Hexagonal AsSeBr from first principles

The starting structure is a calculated one from the Alexandria database (agm002368839).

Method
Quantum ESPRESSO relaxed the cell in rev-vdW-DF2, with GBRV 1.5 ultrasoft PBE pseudopotentials, cutoffs of 40 Ry for the orbitals and 320 Ry for the density, and Gaussian smearing of 0.02 eV. That geometry also served for the hybrid HSE06+D3(BJ) (VASP).

Computing times, on virtual CPUs of a shared Intel Xeon server
Method | k-points | One run
rev-vdW-DF2 (Quantum ESPRESSO) | 7×7×2 | 3.9 min on 2 CPUs
r2SCAN+D3(BJ) (VASP) | 7×7×2 | not given
rMS-RPBEl (VASP) | 7×7×2 | not given
HSE06+D3(BJ) (VASP) | 4×4×1 | not given
DD-PBE0 (VASP) | 4×4×1 | not given
One run is the wall time to compute the 6-atom cell from scratch, at fixed geometry with those k-points, plus any analysis of its bands, orbitals and charges, which differs between methods. One run of DD-PBE0 (VASP) leaves out the run for its permittivity.

The formation energy's elemental references include the Br2 molecule. For the thermal conductivity, force constants were fitted to randomly displaced supercells, with k-meshes of their own, for the phonons' Boltzmann equation with three-phonon, four-phonon and isotope scattering. The crystal is perfect, ordered and at its 0 K volume, and conduction and scattering by electrons are left out. With PBEsol, half of about 90 measured crystals came within a fifth and nine in ten within a factor of 1.7, not counting the softest and most anharmonic, for which no value is given. In four layered crystals, rev-vdW-DF2 came within 35% along the layers and up to twice too high across them. A learned potential lacks long-range dipole forces, and is typically 10 to 25% from DFT.

Structure
Hexagonal, P63mc (No. 186), with a = 3.790 Å, c = 12.554 Å
As 2b (2/3, 1/3, 0.4985)
Se 2b (1/3, 2/3, 0.3832)
Br 2a (0, 0, 0.1449)

Properties
Method | Band gap (eV) | Formation energy (eV/atom) | Volume per atom (Å³) | Mean lattice thermal conductivity at 300 K (W/(m K))
rev-vdW-DF2 | 1.02 | −0.403 | 26.03 | 3.22
HSE06+D3(BJ) | 1.55 | n/a | n/a | n/a

In rev-vdW-DF2 the gap is indirect; the valence edge is mainly Se p and Br p. PBEsol+D3(BJ) in the program GPAW disagrees on the volume per atom, giving 23.64 Å³.

Stability
At 0 K, rev-vdW-DF2 finds no imaginary vibration at the zone centre.